Trigonal SnTa4C3Ge2 from first principles

This crystal was built from SnSi4C3Ge2 (P3m1; itself made from SiC by substitution) by replacing Si by Ta.

How was it computed?
Structure relaxed by PBEsol in the program GPAW. Relaxed separately: the machine-learned potential PET-MAD-S 1.6.

Computing times, on virtual CPUs of a shared server
Method | k-points | One run
PBEsol (GPAW) | 10×10×2 | 2.5 min on 4 CPUs
r2SCAN (VASP) | 10×10×2 | not given
PET-MAD-S 1.6 | n/a | under 1 s on 1 CPU
One run is the wall time to compute the 10-atom cell from scratch, at fixed geometry with those k-points, plus any analysis of its bands, orbitals and charges, which differs between methods.

The cell's proportions changed by 25% as it relaxed. A machine-learned potential finds that this structure, once disturbed, distorts and gains at least 63 meV per atom. The density of states is a broadened average over interpolated bands, and can be 20% or more from the value at the Fermi level itself. The formation energy's elemental references include diamond-cubic C.

What does the calculation predict?
Property | PBEsol | PET-MAD-S 1.6
Formation energy (eV/atom) | 0.338 | 0.261
Volume per atom (Å³) | 16.84 | 17.30
Bulk modulus (GPa) | n/a | 138
Density of states at E_F (states/eV per atom) | 0.50 | n/a

It has no band gap in PBEsol, and the states at the Fermi level are mainly Ta d.

What is known of its stability?
At 0 K, PET-MAD-S 1.6 finds it unstable, with imaginary vibration in a supercell of 40 atoms (down to 79i cm⁻¹). In PBEsol it is unstable against its elements.

Where are the atoms?
data_SnTa4C3Ge2
_symmetry_space_group_name_H-M 'P3m1'
_symmetry_Int_Tables_number 156
_cell_length_a 3.318
_cell_length_b 3.318
_cell_length_c 17.66
_cell_angle_alpha 90
_cell_angle_beta 90
_cell_angle_gamma 120
loop_
_atom_site_label
_atom_site_fract_x
_atom_site_fract_y
_atom_site_fract_z
C1 0 0 0.8496
C2 0.3333 0.6667 0.4328
C3 0 0 0.2777
Ta1 0.3333 0.6667 0.5482
Ta2 0 0 0.9652
Ta3 0.6667 0.3333 0.8151
Ta4 0 0 0.396
Ge1 0.3333 0.6667 0.0756
Ge2 0.6667 0.3333 0.6634
Sn1 0.3333 0.6667 0.2264